Pr2H2Cl3I (P3m1)

This crystal was derived from La2H2Cl3I (P3m1) by replacing La by Pr.

Method
rVV10: plane-wave DFT (our DFT code), gave the structure
SCAN0: hybrid DFT (VASP), at the rVV10 geometry

Computing times, on virtual CPUs of a shared AMD EPYC server
Method | k-points | One run
rVV10 (our DFT code) | 7×7×2 | 45 s on 4 CPUs
SCAN0 (VASP) | 4×4×1 | not given
One run is the wall time to compute the 8-atom cell from scratch, at fixed geometry with those k-points, plus any analysis of its bands, orbitals and charges, which differs between methods.

Spin-orbit coupling is left out of the properties listed below, though the crystal holds I. The formation energy's elemental references include the I2 molecule. rVV10: Without U the 4f levels lie too near the Fermi level. SCAN0: An open 4f shell can settle in one of several states. SCAN0 is a global hybrid on the meta-GGA SCAN. SCAN0 typically makes a semiconductor's gap 0.7 eV too wide. The spins were started parallel, and another order may lie lower. The geometry comes from the rVV10 functional, which tends to make lattice constants too large, by up to about 3%.

Structure
The crystal is trigonal, P3m1 (No. 156), with a = 4.003 Å, c = 13.407 Å. Its sites are H 1b (1/3, 2/3, 0.4794), 1c (2/3, 1/3, 0.0058); Cl 1b (1/3, 2/3, 0.1405), 1c (2/3, 1/3, 0.3472), 1c (2/3, 1/3, 0.6115); I 1b (1/3, 2/3, 0.8423); Pr 1a (0, 0, 0.0106), 1a (0, 0, 0.4790).

Properties
Band gap (eV): rVV10 gives 0.00, SCAN0 gives 0.48
Formation energy (eV/atom): rVV10 gives −1.857
Spin moment per atom (μB): rVV10 gives 0.50, SCAN0 gives 0.50
Volume per atom (Å³): rVV10 gives 23.26

It has no band gap in rVV10.